Orthorhombic Ti4Co3Cu from first principles

The starting structure is a calculated one from the Alexandria database (agm005916740).

Method
Structure relaxed by r2SCAN in our DFT code. Also run on that structure: PBEsol+SOC (VASP). Relaxed separately: PBEsol (our DFT code).

Computing times, on virtual CPUs of a shared AMD EPYC server
Method | k-points | One run
r2SCAN (our DFT code) | 12×9×5 | 3.1 min on 1 CPU
PBEsol (our DFT code) | 12×9×5 | 1.9 min on 1 CPU
PBEsol+SOC (VASP) | 12×9×5 | not given
MVS (VASP) | 12×9×5 | not given
r2SCAN+rVV10 (our DFT code) | 12×9×5 | 1.8 min on 1 CPU
PBEsol+DMFT (w2dynamics) | 12×8×4 | not given
One run is the wall time to compute the 8-atom cell from scratch, at fixed geometry with those k-points, plus any analysis of its bands, orbitals and charges, which differs between methods. DMFT's k-points and times are for primitive cells, which can have fewer atoms, and one run covers its bands and all the iterations of its loop.

r2SCAN tends to overstate a metal's moments. The spins were started parallel, and another order may lie lower. A review of the runs doubts the spin moment per atom from PBEsol+SOC (VASP), as the result may owe much to the strain of another method's geometry.

Structure
The crystal is orthorhombic (Pmmm). Its primitive cell in JSON:
{"lattice_angstrom": [[3.0097, 0.0, 0.0], [0.0, 4.2651, 0.0], [0.0, 0.0, 8.4912]], "species": ["Ti", "Ti", "Ti", "Ti", "Co", "Co", "Co", "Cu"], "fractional": [[0.0, 0.0, 0.0], [0.0, 0.0, 0.5], [0.0, 0.5, 0.2458], [0.0, 0.5, 0.7542], [0.5, 0.5, 0.0], [0.5, 0.0, 0.2496], [0.5, 0.0, 0.7504], [0.5, 0.5, 0.5]]}

Stability
At 0 K, r2SCAN finds no imaginary vibration at the zone centre, though PBEsol finds it unstable, with imaginary vibration at the zone centre (down to 42i cm⁻¹).

Properties
Property | Method and value
Formation energy (eV/atom) | PBEsol gives −0.322
Spin moment per atom (μB) | PBEsol gives 0.10, PBEsol+SOC gives 0.18
Volume per atom (Å³) | PBEsol gives 12.95
Bulk modulus (GPa) | PBEsol gives 175

The force field EAM disagrees on the volume per atom, giving 14.31 Å³. The hybrid HSE06 in our DFT code has no result, as its electronic state failed the program's own checks. The hybrid HSE03 in our DFT code has no result, as its electronic state failed the program's own checks. Dynamical mean-field theory (PBEsol+DMFT in w2dynamics; U = 7.3 eV and J = 0.88 eV on Co d; U = 3.7 eV and J = 0.57 eV on Ti d) describes the paramagnet at 600 K. Such results depend on U and J. The paramagnet is a Fermi liquid. It has a mass enhancement of 1.5 and no large unscreened d moment.